Relaxed structures: MgHgTe2

In MgHgTe2, one Mg atom in 7 was replaced by Na or Ag. All runs used one cell of 28 atoms, in which the atoms and the lattice relaxed.

Na substituting for Mg in MgHgTe2 (R3m), 1 in 7, relaxed in r2SCAN (VASP):
{"group": "R3", "cell": {"a": 12.265, "c": 22.515}, "sites": [["Hg", "3a", 0, 0, 0.1789], ["Hg", "9b", 0.0433, 0.8099, 0.8471], ["Hg", "9b", 0.1386, 0.423, 0.181], ["Mg", "9b", 0.0462, 0.8112, 0.344], ["Mg", "9b", 0.1401, 0.4325, 0.6758], ["Na", "3a", 0, 0, 0.6691], ["Te", "3a", 0, 0, 0.3053], ["Te", "3a", 0, 0, 0.8037], ["Te", "9b", 0.0417, 0.8046, 0.9736], ["Te", "9b", 0.0471, 0.8113, 0.4699], ["Te", "9b", 0.13, 0.4117, 0.305], ["Te", "9b", 0.1463, 0.4273, 0.8013]]}

Na substituting for Mg in MgHgTe2 (R3m), 1 in 7, relaxed in PBEsol (VASP):
{"group": "R3", "cell": {"a": 12.189, "c": 22.356}, "sites": [["Hg", "3a", 0, 0, 0.5359], ["Hg", "9b", 0.0491, 0.2438, 0.2003], ["Hg", "9b", 0.1436, 0.7103, 0.5341], ["Mg", "9b", 0.0401, 0.2336, 0.705], ["Mg", "9b", 0.1446, 0.7124, 0.0365], ["Na", "3a", 0, 0, 0.0457], ["Te", "3a", 0, 0, 0.4097], ["Te", "3a", 0, 0, 0.9107], ["Te", "9b", 0.0519, 0.2551, 0.0762], ["Te", "9b", 0.0525, 0.2395, 0.579], ["Te", "9b", 0.1373, 0.7078, 0.4079], ["Te", "9b", 0.1447, 0.7139, 0.9102]]}

Ag substituting for Mg in MgHgTe2 (R3m), 1 in 7, relaxed in r2SCAN (VASP):
{"group": "R3", "cell": {"a": 12.18, "c": 22.484}, "sites": [["Ag", "3a", 0, 0, 0.0375], ["Hg", "3a", 0, 0, 0.5361], ["Hg", "9b", 0.0475, 0.2399, 0.1987], ["Hg", "9b", 0.1435, 0.7106, 0.5349], ["Mg", "9b", 0.0467, 0.2393, 0.7049], ["Mg", "9b", 0.1439, 0.716, 0.0379], ["Te", "3a", 0, 0, 0.4095], ["Te", "3a", 0, 0, 0.9141], ["Te", "9b", 0.0477, 0.2376, 0.0745], ["Te", "9b", 0.0498, 0.2398, 0.5794], ["Te", "9b", 0.1417, 0.7131, 0.4083], ["Te", "9b", 0.144, 0.7136, 0.9123]]}

Ag substituting for Mg in MgHgTe2 (R3m), 1 in 7, relaxed in PBEsol (VASP):
{"group": "R3", "cell": {"a": 12.095, "c": 22.318}, "sites": [["Ag", "3a", 0, 0, 0.3223], ["Hg", "3a", 0, 0, 0.8221], ["Hg", "9b", 0.0476, 0.2397, 0.4848], ["Hg", "9b", 0.1439, 0.7108, 0.8207], ["Mg", "9b", 0.047, 0.2401, 0.9906], ["Mg", "9b", 0.1442, 0.717, 0.3236], ["Te", "3a", 0, 0, 0.2002], ["Te", "3a", 0, 0, 0.6957], ["Te", "9b", 0.0469, 0.2343, 0.3604], ["Te", "9b", 0.0497, 0.2399, 0.8645], ["Te", "9b", 0.1419, 0.7134, 0.6945], ["Te", "9b", 0.1438, 0.7137, 0.1975]]}
